Relaxed structures: AgInS2

The amount of Zr in AgInS2 was varied, by putting it in place of one In atom in cells of 32 and 16 atoms. In each cell the atoms and the lattice relaxed.

Zr substituting for In in AgInS2 (I-42d), 12.5% Zr, spin-polarized, relaxed in r2SCAN:
{"group": "I-4", "cell": {"a": 8.308, "c": 22.925}, "sites": [["Ag", "4e", 0, 0, 0.2504], ["Ag", "4f", 0, 0.5, 0.5012], ["Ag", "8g", 0.2431, 0.2558, 0.8737], ["In", "2a", 0, 0, 0], ["In", "2b", 0, 0, 0.5], ["In", "2c", 0, 0.5, 0.25], ["In", "8g", 0.243, 0.2562, 0.1235], ["S", "8g", 0.002, 0.7441, 0.3124], ["S", "8g", 0.0027, 0.7547, 0.0621], ["S", "8g", 0.0092, 0.2435, 0.5627], ["S", "8g", 0.0129, 0.7418, 0.8119], ["Zr", "2d", 0, 0.5, 0.75]]}

Zr substituting for In in AgInS2 (I-42d), 12.5% Zr, spin-polarized, relaxed in PBEsol:
{"group": "I-4", "cell": {"a": 8.193, "c": 22.868}, "sites": [["Ag", "4e", 0, 0, 0.2505], ["Ag", "4f", 0, 0.5, 0.0014], ["Ag", "8g", 0.2421, 0.2571, 0.8728], ["In", "2a", 0, 0, 0], ["In", "2b", 0, 0, 0.5], ["In", "2c", 0, 0.5, 0.25], ["In", "8g", 0.2421, 0.7461, 0.3772], ["S", "8g", 0.0014, 0.252, 0.3123], ["S", "8g", 0.0036, 0.2498, 0.5621], ["S", "8g", 0.0067, 0.7531, 0.0636], ["S", "8g", 0.0109, 0.7436, 0.8106], ["Zr", "2d", 0, 0.5, 0.75]]}

Zr substituting for In in AgInS2 (I-42d), 25% Zr, spin-polarized, relaxed in r2SCAN:
16
Lattice="-2.9157 2.9303 5.7984 2.9157 -2.9303 5.7984 5.8484 5.8773 0" pbc="T T T"
Ag 0.004 2.934 2.904
Ag 5.844 2.943 2.898
S 1.438 1.336 4.337
S 4.328 4.41 4.341
In 5.894 0.084 5.796
Ag 2.857 2.892 5.796
Ag -2.849 2.977 5.796
In 5.794 5.802 5.796
S -1.374 1.483 7.266
S 4.431 1.483 7.258
S 1.382 4.386 7.266
S 7.257 4.402 7.258
Zr 0.004 2.934 8.693
In 5.844 2.943 8.691
S 1.487 1.602 10.136
S 4.445 4.406 10.139

Zr substituting for In in AgInS2 (I-42d), 25% Zr, spin-polarized, relaxed in PBEsol:
16
Lattice="-2.8666 2.8924 5.7786 2.8666 -2.8924 5.7786 5.7468 5.7983 0" pbc="T T T"
Ag 0.003 2.896 2.905
Ag 5.743 2.903 2.894
S 1.421 1.349 4.305
S 4.244 4.305 4.329
In 5.786 0.093 5.777
Ag -2.786 2.938 5.776
Ag 2.792 2.853 5.776
In 5.7 5.712 5.777
S 4.302 1.466 7.235
S 7.185 4.339 7.235
S -1.385 1.464 7.25
S 1.392 4.327 7.25
Zr 0.003 2.896 8.655
In 5.743 2.903 8.659
S 1.452 1.55 10.084
S 4.377 4.393 10.107
